Relaxed structures: RuCuAl4

In RuCuAl4, every Ru atom was replaced by Rh or Ir. Each began in the structure of RuCuAl4, and the atoms and the lattice relaxed within its symmetry.

RuCuAl4 (I422), relaxed in PBE (VASP):
{"group": "I422", "cell": {"a": 5.992, "c": 5.171}, "sites": [["Al", "8j", 0.1731, 0.3269, 0.25], ["Cu", "2a", 0, 0, 0], ["Ru", "2b", 0, 0, 0.5]]}

RhCuAl4 (I422), relaxed in PBE (VASP):
{"group": "I422", "cell": {"a": 6.029, "c": 5.052}, "sites": [["Al", "8j", 0.164, 0.3361, 0.25], ["Cu", "2a", 0, 0, 0], ["Rh", "2b", 0, 0, 0.5]]}

IrCuAl4 (I422), relaxed in PBE (VASP):
{"group": "I422", "cell": {"a": 6.075, "c": 5.008}, "sites": [["Al", "8j", 0.1607, 0.3393, 0.25], ["Cu", "2a", 0, 0, 0], ["Ir", "2b", 0, 0, 0.5]]}
